Crystal record: Hf2Cr3Ru (P63/mmc)

The starting structure is that of Zr2V3Ru (P63/mmc), with V replaced by Cr, and Zr replaced by Hf.

VASP relaxed the atoms and the lattice in PBE, with PBE PAW potentials (Cr_pv, Ru_pv, Hf_pv), a 520 eV cutoff, Gaussian smearing of 0.1 eV and 6×6×3 k-points along the computed cell's own vectors. The spins are collinear and spin–orbit coupling is left out, so no moment has an orbital part. An atom's moment is the part within a sphere round it, so the atoms' moments needn't add up to the cell's.

Computing times, on virtual CPUs of a shared Intel Xeon server
Method | k-points | Work | Runs | Total CPU time
PBE (VASP) | 6×6×3 | 1 cell of 12 atoms, relaxed | 6 | 3 h
A total includes any relaxation, mostly from another method's geometry, and further runs for band edges, spin states, other properties or references, whose cells and meshes can differ.

The PBE formation energy is against the pure elements, each relaxed by the same method, and has no fitted corrections. In a test on known compounds, such values lay typically 0.05 eV per atom from measured enthalpies, and over 0.18 in one case of ten. It doesn't show whether the crystal is stable against other compounds.

The crystal is hexagonal, P63/mmc (No. 194), with a = 4.968 Å, c = 8.521 Å. These and the sites are of the conventional cell, and the computed one has 12 atoms.

Element | Site | Position | Spin moment in PBE (μB)
Cr | 6h | 0.3477, 0.1739, 1/4 | 0.00
Ru | 2a | 0, 0, 0 | 0.00
Hf | 4f | 1/3, 2/3, 0.0631 | 0.00

Net spin moment of the 12-atom cell: PBE gives 0.00 μB
Formation energy: PBE gives −0.228 eV/atom
Volume: PBE gives 15.18 Å³ per atom

In PBE the state given has no atom with a moment of 0.1 μB or more, and no gap or one of under 0.1 eV. Its spins started with sizes of 3 μB on Cr. The crystal was first relaxed from a start with parallel spins, and two other patterns of signs were then tried at that geometry. Both ended with much the same moments as the first. An order that wasn't tried may lie lower. The relaxation kept the symmetry of the atoms and their starting spins. Any distortions of under 0.02 Å were then averaged out.